Relaxed structures: Cd2HgS2Se

Films of Cd2HgS2Se with (010) faces were cut to different thicknesses. Each has the bulk's composition, and bare surfaces. Indices refer to the conventional cell of the ordered crystal (Imm2). On the tetragonal axes of the simpler crystal in which S and Se aren't told apart, (010) is of the type {100}. The in-plane lattice was held at the bulk's, and all atoms relaxed.

Cd2HgS2Se (Imm2), relaxed in HSE06:
{"group": "Imm2", "cell": {"a": 4.234, "b": 4.235, "c": 17.914}, "sites": [["Cd", "2b", 0, 0.5, 0.0003], ["Cd", "2b", 0, 0.5, 0.6608], ["Hg", "2b", 0, 0.5, 0.3387], ["S", "2a", 0, 0, 0.5806], ["S", "2a", 0, 0, 0.9204], ["Se", "2a", 0, 0, 0.2492]]}

Cd2HgS2Se (Imm2), relaxed in PBEsol:
{"group": "Imm2", "cell": {"a": 4.194, "b": 4.196, "c": 17.738}, "sites": [["Cd", "2a", 0, 0, 0.3396], ["Cd", "2a", 0, 0, 0.9995], ["Hg", "2a", 0, 0, 0.6609], ["S", "2b", 0, 0.5, 0.5792], ["S", "2b", 0, 0.5, 0.9196], ["Se", "2b", 0, 0.5, 0.2512]]}

Cd2HgS2Se (Imm2), relaxed in r2SCAN+D3(BJ):
{"group": "Imm2", "cell": {"a": 4.211, "b": 4.213, "c": 17.787}, "sites": [["Cd", "2b", 0, 0.5, 0.3395], ["Cd", "2b", 0, 0.5, 0.9996], ["Hg", "2b", 0, 0.5, 0.661], ["S", "2a", 0, 0, 0.5791], ["S", "2a", 0, 0, 0.9196], ["Se", "2a", 0, 0, 0.2513]]}

The (010) surface of Cd2HgS2Se (Imm2), 4.2 Å film, relaxed in HSE06:
12
Lattice="4.2351 0 0 0 17.9138 0 0 0 15.0983" pbc="T T F"
Se 0 4.119 5.694
S 0 10.474 6.409
Hg 2.118 3.114 6.82
Cd 2.118 9.318 7.004
S 0 16.092 6.973
Cd 0 6.146 7.295
Cd 2.118 15.103 7.803
Cd 0 0.361 8.094
S 2.118 7.135 8.125
Hg 0 12.071 8.278
S 2.118 1.517 8.689
Se 2.118 13.076 9.405

The (010) surface of Cd2HgS2Se (Imm2), 4.2 Å film, relaxed in PBEsol:
12
Lattice="4.1942 0 0 0 17.7379 0 0 0 15.0983" pbc="T T F"
Se 0 4.088 5.697
S 0 10.364 6.389
Hg 2.097 3.086 6.851
S 0 15.932 6.932
Cd 2.097 9.219 7.028
Cd 0 6.09 7.302
Cd 2.097 14.959 7.797
Cd 0 0.35 8.071
S 2.097 7.063 8.166
Hg 0 11.955 8.248
S 2.097 1.495 8.709
Se 2.097 12.957 9.401

The (010) surface of Cd2HgS2Se (Imm2), 4.2 Å film, relaxed in r2SCAN:
12
Lattice="4.2322 0 0 0 17.8892 0 0 0 15.0983" pbc="T T F"
Se 0 4.119 5.693
S 0 10.448 6.386
Hg 2.116 3.116 6.847
S 0 16.068 6.943
Cd 2.116 9.304 7.026
Cd 0 6.141 7.302
Cd 2.116 15.085 7.796
Cd 0 0.359 8.072
S 2.116 7.123 8.156
Hg 0 12.06 8.251
S 2.116 1.504 8.712
Se 2.116 13.064 9.405

The (010) surface of Cd2HgS2Se (Imm2), 4.2 Å film, relaxed in r2SCAN+D3(BJ):
12
Lattice="4.2107 0 0 0 17.7881 0 0 0 15.0983" pbc="T T F"
Se 0 4.095 5.677
S 0 10.402 6.367
Hg 2.105 3.092 6.848
S 0 15.978 6.926
Cd 2.105 9.251 7.021
Cd 0 6.099 7.303
Cd 2.105 14.993 7.796
Cd 0 0.357 8.078
S 2.105 7.084 8.172
Hg 0 11.986 8.251
S 2.105 1.508 8.731
Se 2.105 12.989 9.422

The (010) surface of Cd2HgS2Se (Imm2), 6.3 Å film, relaxed in HSE06:
18
Lattice="4.2351 0 0 0 17.9138 0 0 0 17.1966" pbc="T T F"
Se 0 4.504 6.274
S 0 10.316 6.376
S 0 16.422 6.411
Cd 2.118 15.225 6.838
Hg 2.118 3.186 6.912
Cd 2.118 9.142 6.855
S 2.118 1.306 8.598
Cd 0 5.835 8.598
S 2.118 7.317 8.598
Hg 0 11.603 8.598
Se 2.118 13.268 8.598
Cd 0 17.74 8.598
Hg 2.118 3.186 10.285
Cd 2.118 9.142 10.341
Cd 2.118 15.225 10.359
S 0 10.316 10.821
S 0 16.422 10.786
Se 0 4.504 10.923

The (010) surface of Cd2HgS2Se (Imm2), 6.3 Å film, relaxed in PBEsol:
18
Lattice="4.1942 0 0 0 17.7379 0 0 0 17.1966" pbc="T T F"
Se 0 4.481 6.278
S 0 10.222 6.36
S 0 16.273 6.408
Cd 2.097 9.063 6.901
Cd 2.097 15.09 6.896
Hg 2.097 3.167 6.962
S 2.097 1.268 8.598
Cd 0 5.759 8.598
S 2.097 7.231 8.598
Hg 0 11.44 8.598
Se 2.097 13.114 8.598
Cd 0 17.539 8.598
Hg 2.097 3.167 10.235
Cd 2.097 9.063 10.296
Cd 2.097 15.09 10.301
S 0 10.222 10.836
S 0 16.273 10.789
Se 0 4.481 10.919

The (010) surface of Cd2HgS2Se (Imm2), 6.3 Å film, relaxed in r2SCAN:
18
Lattice="4.2322 0 0 0 17.8892 0 0 0 17.1966" pbc="T T F"
Se 0 4.519 6.266
S 0 10.302 6.347
S 0 16.401 6.403
Hg 2.116 3.197 6.935
Cd 2.116 9.137 6.866
Cd 2.116 15.208 6.865
S 2.116 1.29 8.598
Cd 0 5.822 8.598
S 2.116 7.306 8.598
Hg 0 11.54 8.598
Se 2.116 13.231 8.598
Cd 0 17.7 8.598
Hg 2.116 3.197 10.261
Cd 2.116 9.137 10.331
Cd 2.116 15.208 10.331
S 0 10.302 10.85
S 0 16.401 10.793
Se 0 4.519 10.93

The (010) surface of Cd2HgS2Se (Imm2), 6.3 Å film, relaxed in r2SCAN+D3(BJ):
18
Lattice="4.2107 0 0 0 17.7881 0 0 0 17.1966" pbc="T T F"
Se 0 4.507 6.258
S 0 10.255 6.336
S 0 16.318 6.395
Hg 2.105 3.176 6.935
Cd 2.105 9.08 6.862
Cd 2.105 15.116 6.865
S 2.105 1.283 8.598
Cd 0 5.781 8.598
S 2.105 7.266 8.598
Hg 0 11.455 8.598
Se 2.105 13.151 8.598
Cd 0 17.591 8.598
Hg 2.105 3.176 10.262
Cd 2.105 9.08 10.335
Cd 2.105 15.116 10.332
S 0 16.318 10.801
Se 0 4.507 10.938
S 0 10.255 10.861

The (010) surface of Cd2HgS2Se (Imm2), 8.4 Å film, relaxed in HSE06:
24
Lattice="4.2351 0 0 0 17.9138 0 0 0 19.2949" pbc="T T F"
Se 0 4.395 6.31
S 0 10.183 6.261
S 0 16.547 6.346
Cd 2.118 15.394 6.876
Cd 2.118 9.111 6.991
Hg 2.118 3.17 7.167
Hg 0 11.82 8.137
Cd 0 5.896 8.456
Se 2.118 13.371 8.531
Cd 0 17.881 8.479
S 2.118 7.322 8.717
S 2.118 1.349 8.85
S 0 10.306 10.445
S 0 16.279 10.577
Se 0 4.414 10.764
Cd 2.118 8.924 10.816
Cd 2.118 14.853 10.839
Hg 2.118 2.863 11.158
Hg 0 12.127 12.128
Cd 0 0.154 12.304
Cd 0 6.437 12.419
S 2.118 7.59 12.949
S 2.118 1.227 13.034
Se 2.118 13.352 12.985

The (010) surface of Cd2HgS2Se (Imm2), 8.4 Å film, relaxed in PBEsol:
24
Lattice="4.1942 0 0 0 17.7379 0 0 0 19.2949" pbc="T T F"
Se 0 4.363 6.31
S 0 10.082 6.268
S 0 16.391 6.355
Cd 2.097 15.26 6.955
Cd 2.097 9.042 7.053
Hg 2.097 3.154 7.214
Hg 0 11.681 8.164
Cd 0 5.832 8.453
Cd 0 17.691 8.484
Se 2.097 13.234 8.569
S 2.097 7.242 8.74
S 2.097 1.324 8.867
S 0 10.193 10.428
S 0 16.111 10.555
Se 0 4.365 10.726
Cd 2.097 8.822 10.811
Cd 2.097 14.701 10.842
Hg 2.097 2.812 11.131
Hg 0 12.023 12.081
Cd 0 0.173 12.242
Cd 0 6.391 12.34
S 2.097 7.522 12.94
S 2.097 1.213 13.027
Se 2.097 13.232 12.985

The (010) surface of Cd2HgS2Se (Imm2), 8.4 Å film, relaxed in r2SCAN:
24
Lattice="4.2322 0 0 0 17.8892 0 0 0 19.2949" pbc="T T F"
S 0 10.152 6.243
Se 0 4.393 6.294
S 0 16.525 6.333
Cd 2.116 15.389 6.917
Cd 2.116 9.11 7.031
Hg 2.116 3.176 7.199
Hg 0 11.803 8.109
Cd 0 5.886 8.44
Cd 0 17.857 8.463
Se 2.116 13.351 8.552
S 2.116 7.304 8.739
S 2.116 1.335 8.868
S 0 10.28 10.427
S 0 16.248 10.556
Se 0 4.406 10.743
Cd 2.116 8.912 10.832
Cd 2.116 14.831 10.855
Hg 2.116 2.858 11.186
Hg 0 12.121 12.096
Cd 0 0.165 12.264
Cd 0 6.444 12.378
S 2.116 7.58 12.962
Se 2.116 13.337 13.001
S 2.116 1.208 13.052

The (010) surface of Cd2HgS2Se (Imm2), 8.4 Å film, relaxed in r2SCAN+D3(BJ):
24
Lattice="4.2107 0 0 0 17.7881 0 0 0 19.2949" pbc="T T F"
S 0 10.086 6.229
Se 0 4.37 6.29
S 0 16.453 6.328
Cd 2.105 15.311 6.928
Cd 2.105 9.046 7.037
Hg 2.105 3.156 7.216
Hg 0 11.731 8.093
Cd 0 5.843 8.442
Cd 0 17.76 8.467
Se 2.105 13.275 8.553
S 2.105 7.257 8.752
S 2.105 1.334 8.893
S 0 10.228 10.402
S 0 16.151 10.543
Se 0 4.381 10.742
Cd 2.105 8.866 10.828
Cd 2.105 14.737 10.853
Hg 2.105 2.837 11.202
Hg 0 12.05 12.079
Cd 0 0.152 12.258
Cd 0 6.417 12.367
S 2.105 7.559 12.967
Se 2.105 13.264 13.005
S 2.105 1.192 13.066
